Crystal record: HgZnSbI (P3m1)

This crystal was modelled from CdZnAsI (P3m1; itself made from ZnTe by substitution) by replacing Cd by Hg, then replacing As by Sb.

GPAW relaxed the cell in PBE+D3(BJ), with GPAW's PBE PAW data sets, plane waves to 550 eV, Gaussian smearing of 0.1 eV, D3(BJ) dispersion.

Computing times, on virtual CPUs of a shared server
Method | k-points | One run
PBE+D3(BJ) (GPAW) | 10×10×5 | 4.3 min on 2 CPUs
One run is the wall time to compute the 4-atom cell from scratch, at fixed geometry with those k-points, plus any analysis of its bands, orbitals and charges, which differs between methods.

The formation energy's elemental references include the I2 molecule.

Property | PBE+D3(BJ)
Formation energy (eV/atom) | −0.183
Volume per atom (Å³) | 33.26
Highest TO phonon at Γ (cm⁻¹) | 208

It has no band gap in PBE+D3(BJ).

At 0 K, PBE+D3(BJ) finds no imaginary vibration at the zone centre, though local-orbital PBE+D3(BJ) in the program CP2K finds a vibration that is very soft or unstable.

The crystal is trigonal (P3m1). Its primitive cell in POSCAR format:
HgZnSbI
1.0
4.4819 0 0
-2.241 3.8815 0
0 0 7.6473
Zn Sb Hg I
1 1 1 1
Direct
0.3333 0.6667 0.9444
0.6667 0.3333 0.9118
0.6667 0.3333 0.5588
0.3333 0.6667 0.335

Zn has 1 I at 2.99 and 3 Sb at 2.60 Å; Hg has 3 I at 3.10 and 1 Sb at 2.70 Å.